Relaxed structures: MnFe5PtCo

In MnFe5PtCo, a fraction x of the Co atoms was replaced by Ni. Every composition used one cell of 16 atoms with 2 of these sites, and the atoms and the lattice relaxed.

MnFe5PtCo (Amm2), spin-polarized, relaxed in r2SCAN (VASP):
{"group": "Amm2", "cell": {"a": 2.885, "b": 8.328, "c": 8.285}, "sites": [["Co", "2a", 0, 0, 0.9959], ["Fe", "2b", 0.5, 0, 0.7601], ["Fe", "4d", 0, 0.2416, 0.7517], ["Fe", "4e", 0.5, 0.2387, 0.0005], ["Mn", "2b", 0.5, 0, 0.2389], ["Pt", "2a", 0, 0, 0.5007]]}

Mn2Fe10Pt2CoNi (Imm2), spin-polarized, relaxed in PBEsol (VASP):
{"group": "Imm2", "cell": {"a": 5.689, "b": 8.205, "c": 8.149}, "sites": [["Co", "2b", 0, 0.5, 0.5025], ["Fe", "4c", 0.248, 0.5, 0.7392], ["Fe", "4d", 0, 0.2439, 0.2484], ["Fe", "4d", 0, 0.2546, 0.7505], ["Fe", "8e", 0.2477, 0.2605, 0.4999], ["Mn", "4c", 0.2481, 0.5, 0.2611], ["Ni", "2a", 0, 0, 0.9995], ["Pt", "2a", 0, 0, 0.5], ["Pt", "2b", 0, 0.5, 0]]}

MnFe5PtNi (Amm2), spin-polarized, relaxed in r2SCAN (VASP):
{"group": "Amm2", "cell": {"a": 2.895, "b": 8.36, "c": 8.267}, "sites": [["Fe", "2b", 0.5, 0, 0.7586], ["Fe", "4d", 0, 0.2405, 0.7521], ["Fe", "4e", 0.5, 0.2413, 0.001], ["Mn", "2b", 0.5, 0, 0.2385], ["Ni", "2a", 0, 0, 0.9964], ["Pt", "2a", 0, 0, 0.5001]]}
